Computed properties of CoPd2Ge8 (P-1)

CoPd2Ge8 was built from CoNi2Sn8 (P-1) by replacing Sn by Sb, then replacing Ni by Pd, then replacing Sb by Ge.

r2SCAN: meta-GGA DFT (our DFT code), gave the structure
HSE06: hybrid DFT (our DFT code), at the r2SCAN geometry
PBEsol: plane-wave DFT (our DFT code), relaxed for itself

Computing times, on virtual CPUs of a shared Intel Xeon server
Method | k-points | One run
r2SCAN (our DFT code) | 6×5×4 | 2 min on 2 CPUs
r2SCAN (VASP) | 6×5×4 | not given
PBEsol (our DFT code) | 6×5×4 | 1.8 min on 1 CPU
r2SCAN+rVV10 (our DFT code) | 6×5×4 | 2.4 min on 1 CPU
HSE06 (our DFT code) | 6×5×4 | 2 min on 6 CPUs
PBEsol+DMFT (w2dynamics) | 8×6×6 | not given
One run is the wall time to compute the 11-atom cell from scratch, at fixed geometry with those k-points, plus any analysis of its bands, orbitals and charges, which differs between methods. DMFT's k-points and times are for primitive cells, which can have fewer atoms, and one run covers its bands and all the iterations of its loop.

An atom moved by 0.9 Å as the cell relaxed, so its bonds may not be those that it was built with. The cell's proportions changed by 24% as it relaxed. The properties listed below are for a state with no moment on Co. HSE06 tends to make a metal's bands too wide and its moments too large, so a GGA is often nearer to measurement. The density of states is a broadened average over interpolated bands, and can be 20% or more from the value at the Fermi level itself.

The crystal is triclinic (P-1). Its primitive cell in POSCAR format:
CoPd2Ge8
1.0
4.7558 -0.2101 0.5423
1.6351 5.6747 0.0445
1.3133 1.4092 7.2342
Co Pd Ge
1 2 8
Direct
0 0 0
0.2365 0.3221 0.3904
0.7635 0.6779 0.6096
0.1479 0.3095 0.0702
0.8521 0.6905 0.9298
0.2934 0.7114 0.4948
0.7066 0.2886 0.5052
0.3269 0.0216 0.7108
0.6731 0.9784 0.2892
0.3297 0.7119 0.1397
0.6703 0.2881 0.8603

At 0 K, the machine-learned potential PET-OMat-S finds no imaginary vibration in a supercell of 44 atoms. In r2SCAN it is unstable against its elements.

Property | Method and value
Formation energy (eV/atom) | r2SCAN gives 0.037, PBEsol gives −0.110
Volume per atom (Å³) | r2SCAN gives 17.69, PBEsol gives 17.37
Density of states within 0.4 eV of E_F (states/eV per atom) | r2SCAN gives 0.37, HSE06 gives 0.30, PBEsol gives 0.39

It has no band gap in r2SCAN. It has none in HSE06 either. Dynamical mean-field theory (PBEsol+DMFT in w2dynamics; U = 7.3 eV and J = 0.88 eV on Co d; U = 5.1 eV and J = 0.7 eV on Pd d) describes the paramagnet at 600 K. Such results depend on U and J. The paramagnet is a Fermi liquid. It has a mass enhancement of 1.1 and no large unscreened d moment.